Relaxed structures: Pd3In

In Pd3In, one In atom in 8 was replaced by Co, As or Mo. All runs used one cell of 32 atoms, in which the atoms and the lattice relaxed.

Co substituting for In in Pd3In (Pm-3m), 1 in 8, relaxed in r2SCAN (VASP) (doubtful: a missing or small moment may come from starting with too little spin, or none):
{"group": "Pm-3m", "cell": {"a": 7.964}, "sites": [["Co", "1a", 0, 0, 0], ["In", "1b", 0.5, 0.5, 0.5], ["In", "3c", 0, 0.5, 0.5], ["In", "3d", 0, 0, 0.5], ["Pd", "12i", 0, 0.2447, 0.2447], ["Pd", "12j", 0.2488, 0.2488, 0.5]]}

Co substituting for In in Pd3In (Pm-3m), 1 in 8, relaxed in PBEsol (Quantum ESPRESSO) (doubtful: a missing or small moment may come from starting with too little spin, or none):
{"group": "Pm-3m", "cell": {"a": 7.894}, "sites": [["Co", "1a", 0, 0, 0], ["In", "1b", 0.5, 0.5, 0.5], ["In", "3c", 0, 0.5, 0.5], ["In", "3d", 0, 0, 0.5], ["Pd", "12i", 0, 0.2445, 0.2445], ["Pd", "12j", 0.2487, 0.2487, 0.5]]}

As substituting for In in Pd3In (Pm-3m), 1 in 8, relaxed in r2SCAN (VASP):
{"group": "Pm-3m", "cell": {"a": 7.991}, "sites": [["As", "1a", 0, 0, 0], ["In", "1b", 0.5, 0.5, 0.5], ["In", "3c", 0, 0.5, 0.5], ["In", "3d", 0, 0, 0.5], ["Pd", "12i", 0, 0.247, 0.247], ["Pd", "12j", 0.249, 0.249, 0.5]]}

As substituting for In in Pd3In (Pm-3m), 1 in 8, relaxed in PBEsol (Quantum ESPRESSO):
{"group": "Pm-3m", "cell": {"a": 7.92}, "sites": [["As", "1a", 0, 0, 0], ["In", "1b", 0.5, 0.5, 0.5], ["In", "3c", 0, 0.5, 0.5], ["In", "3d", 0, 0, 0.5], ["Pd", "12i", 0, 0.2472, 0.2472], ["Pd", "12j", 0.249, 0.249, 0.5]]}

Mo substituting for In in Pd3In (Pm-3m), 1 in 8, relaxed in r2SCAN (VASP):
{"group": "Pm-3m", "cell": {"a": 7.982}, "sites": [["In", "1b", 0.5, 0.5, 0.5], ["In", "3c", 0, 0.5, 0.5], ["In", "3d", 0, 0, 0.5], ["Mo", "1a", 0, 0, 0], ["Pd", "12i", 0, 0.2442, 0.2442], ["Pd", "12j", 0.2488, 0.2488, 0.5]]}

Mo substituting for In in Pd3In (Pm-3m), 1 in 8, relaxed in PBEsol (Quantum ESPRESSO):
{"group": "Pm-3m", "cell": {"a": 7.912}, "sites": [["In", "1b", 0.5, 0.5, 0.5], ["In", "3c", 0, 0.5, 0.5], ["In", "3d", 0, 0, 0.5], ["Mo", "1a", 0, 0, 0], ["Pd", "12i", 0, 0.2444, 0.2444], ["Pd", "12j", 0.2488, 0.2488, 0.5]]}
